Relaxed structures: Mg2Ni3In

Films of Mg2Ni3In were cut with (10-10) or (11-20) faces. Each has the bulk's composition, and bare surfaces. Indices refer to the conventional cell of the ordered crystal (P63/mmc). The in-plane lattice was held at the bulk's, and all atoms relaxed.

Mg2Ni3In (P63/mmc), relaxed in PBEsol:
{"group": "P6_3/mmc", "cell": {"a": 5.081, "c": 7.926}, "sites": [["In", "2a", 0, 0, 0], ["Mg", "4f", "1/3", "2/3", 0.0699], ["Ni", "6h", 0.1788, 0.3576, 0.75]]}

The (10-10) surface of Mg2Ni3In (P63/mmc), 8.8 Å film, relaxed in r2SCAN:
24
Lattice="5.1012 0 0 0 7.9408 0 0 0 20.5472" pbc="T T F"
Ni 2.551 1.985 6.585
Mg 0 0.476 6.686
Mg 0 3.494 6.686
Ni 1.101 5.956 7.616
Ni 4 5.956 7.616
In 2.551 4.002 7.967
In 2.551 7.909 7.967
Ni 1.183 1.985 8.78
Ni 3.919 1.985 8.78
Mg 0 4.518 9.623
Mg 0 7.394 9.623
Ni 2.551 5.956 9.709
Ni 0 1.985 10.838
Mg 2.551 0.547 10.924
Mg 2.551 3.423 10.924
Ni 1.368 5.956 11.767
Ni 3.733 5.956 11.767
In 0 0.032 12.58
In 0 3.938 12.58
Ni 1.45 1.985 12.931
Ni 3.651 1.985 12.931
Mg 2.551 4.447 13.862
Mg 2.551 7.465 13.862
Ni 0 5.956 13.963

The (10-10) surface of Mg2Ni3In (P63/mmc), 8.8 Å film, relaxed in PBEsol:
24
Lattice="5.0811 0 0 0 7.9255 0 0 0 20.5472" pbc="T T F"
Ni 2.541 1.981 6.601
Mg 0 0.466 6.681
Mg 0 3.496 6.681
Ni 1.102 5.944 7.618
Ni 3.979 5.944 7.618
In 2.541 3.993 7.979
In 2.541 7.895 7.979
Ni 1.18 1.981 8.784
Ni 3.901 1.981 8.784
Mg 0 4.508 9.621
Mg 0 7.38 9.621
Ni 2.541 5.944 9.707
Ni 0 1.981 10.84
Mg 2.541 0.546 10.926
Mg 2.541 3.417 10.926
Ni 1.36 5.944 11.763
Ni 3.721 5.944 11.763
In 0 0.03 12.568
In 0 3.932 12.568
Ni 1.438 1.981 12.929
Ni 3.643 1.981 12.929
Mg 2.541 4.429 13.866
Ni 0 5.944 13.946
Mg 2.541 7.459 13.866

The (11-20) surface of Mg2Ni3In (P63/mmc), 7.6 Å film, relaxed in r2SCAN:
36
Lattice="7.9408 0 0 0 8.8355 0 0 0 20.4369" pbc="T T F"
Ni 1.985 0.66 6.747
Ni 5.956 8.176 6.747
In 0 4.418 7.493
In 3.97 4.418 7.493
Mg 4.455 1.44 7.676
Mg 7.457 1.44 7.676
Mg 0.484 7.395 7.676
Mg 3.486 7.395 7.676
Ni 1.985 2.831 7.839
Ni 5.956 6.004 7.839
Ni 1.985 0.776 8.93
Ni 5.956 8.059 8.93
Ni 5.956 3.666 9.011
Ni 1.985 5.169 9.011
In 0 0 10.218
In 3.97 0 10.218
Ni 5.956 1.624 10.218
Mg 0.541 2.974 10.218
Mg 3.43 2.974 10.218
Mg 4.511 5.862 10.218
Mg 7.4 5.862 10.218
Ni 1.985 7.211 10.218
Ni 5.956 3.666 11.426
Ni 1.985 5.169 11.426
Ni 1.985 0.776 11.507
Ni 5.956 8.059 11.507
Ni 1.985 2.831 12.598
Ni 5.956 6.004 12.598
Mg 4.455 1.44 12.761
Mg 7.457 1.44 12.761
Mg 0.484 7.395 12.761
Mg 3.486 7.395 12.761
In 0 4.418 12.944
In 3.97 4.418 12.944
Ni 1.985 0.66 13.69
Ni 5.956 8.176 13.69

The (11-20) surface of Mg2Ni3In (P63/mmc), 7.6 Å film, relaxed in PBEsol:
36
Lattice="7.9255 0 0 0 8.8007 0 0 0 20.4369" pbc="T T F"
Ni 1.981 0.665 6.755
Ni 5.944 8.136 6.755
In 0 4.4 7.493
In 3.963 4.4 7.493
Mg 4.446 1.437 7.677
Mg 7.442 1.437 7.677
Mg 0.483 7.364 7.677
Mg 3.479 7.364 7.677
Ni 1.981 2.825 7.849
Ni 5.944 5.976 7.849
Ni 1.981 0.771 8.941
Ni 5.944 8.03 8.941
Ni 5.944 3.657 9.013
Ni 1.981 5.144 9.013
In 0 0 10.218
In 3.963 0 10.218
Ni 5.944 1.614 10.218
Mg 0.537 2.964 10.218
Mg 3.425 2.964 10.218
Mg 4.5 5.836 10.218
Mg 7.388 5.836 10.218
Ni 1.981 7.186 10.218
Ni 5.944 3.657 11.424
Ni 1.981 5.144 11.424
Ni 1.981 0.771 11.496
Ni 5.944 8.03 11.496
Ni 1.981 2.825 12.588
Ni 5.944 5.976 12.588
Mg 4.446 1.437 12.76
Mg 7.442 1.437 12.76
Mg 0.483 7.364 12.76
Mg 3.479 7.364 12.76
In 0 4.4 12.944
In 3.963 4.4 12.944
Ni 1.981 0.665 13.682
Ni 5.944 8.136 13.682
